Trigonal Mg8TaNb3O18 from first principles

This crystal was modelled from Mg4Ta2O9 (P-3c1) by replacing 75% of the Ta by Nb in an ordered pattern.

We optimised the atoms and lattice with plane-wave HSE06 in VASP, keeping the symmetry. For comparison we relaxed it with r2SCAN (VASP) and the machine-learned potential MACE-MPA-0.

Computing times, on virtual CPUs of a shared AMD EPYC server
Method | k-points | One run
HSE06 (VASP) | 3×3×1 | 14 min on 16 CPUs
r2SCAN (VASP) | 5×5×2 | 3.4 min on 6 CPUs
MACE-MPA-0 | n/a | 1 s on 1 CPU
One run is the wall time to compute the 30-atom cell from scratch, at fixed geometry with those k-points, plus any analysis of its bands, orbitals and charges, which differs between methods. Semilocal runs correct the energies, forces and stresses of HSE06 (VASP) for a coarse k-mesh, and a single run's time leaves them out.

The HSE06 k-mesh is coarse, which can put its gap about 0.1 eV off.

Band gap (eV): HSE06 gives 5.45, r2SCAN gives 4.20
Formation energy (eV/atom): HSE06 gives −2.918, r2SCAN gives −3.083, MACE-MPA-0 gives −2.883
Volume per atom (Å³): HSE06 gives 10.71, r2SCAN gives 10.72, MACE-MPA-0 gives 11.26
Harmonic-mean electron mass (m_e): r2SCAN gives 1.723

In HSE06 the gap is direct; the valence edge is mainly O p; the conduction edge is mainly Nb d.

Trigonal, P3 (No. 143), with a = 5.149 Å, c = 13.995 Å
O 3d (0.0003, 0.2880, 0.2499), 3d (0.2880, 0.2877, 0.7503), 3d (0.0290, 0.3449, 0.9152), 3d (0.3453, 0.3164, 0.0849), 3d (0.3451, 0.0287, 0.5854), 3d (0.3176, 0.3463, 0.4154)
Mg 1b (1/3, 2/3, 0.0157), 1c (2/3, 1/3, 0.9830), 1c (2/3, 1/3, 0.4835), 1b (1/3, 2/3, 0.5160), 1b (1/3, 2/3, 0.3094), 1c (2/3, 1/3, 0.6918), 1c (2/3, 1/3, 0.1920), 1b (1/3, 2/3, 0.8078)
Nb 1a (0, 0, 0.1414), 1a (0, 0, 0.8574), 1a (0, 0, 0.6422)
Ta 1a (0, 0, 0.3565)

Mg has 6 O at 2.01 to 2.21 Å; Ta has 6 O at 1.90 to 2.10 Å; Nb has 6 O at 1.88 to 2.12 Å.